Relaxed structures: LiTaO3

In LiTaO3, every Li atom was replaced by Na, K or Ag. Each began in the structure of LiTaO3, and the atoms and the lattice relaxed within its symmetry.

NaTaO3 (R3c), relaxed in r2SCAN:
{"group": "R3c", "cell": {"a": 5.486, "c": 13.623}, "sites": [["Na", "6a", 0, 0, 0.4778], ["O", "18b", 0.1026, 0.3361, 0.2963], ["Ta", "6a", 0, 0, 0.2204]]}

AgTaO3 (R-3c), relaxed in r2SCAN:
{"group": "R-3c", "cell": {"a": 5.522, "c": 13.762}, "sites": [["Ag", "6a", 0, 0, 0.25], ["O", "18e", 0, 0.442, 0.75], ["Ta", "6b", 0, 0, 0]]}
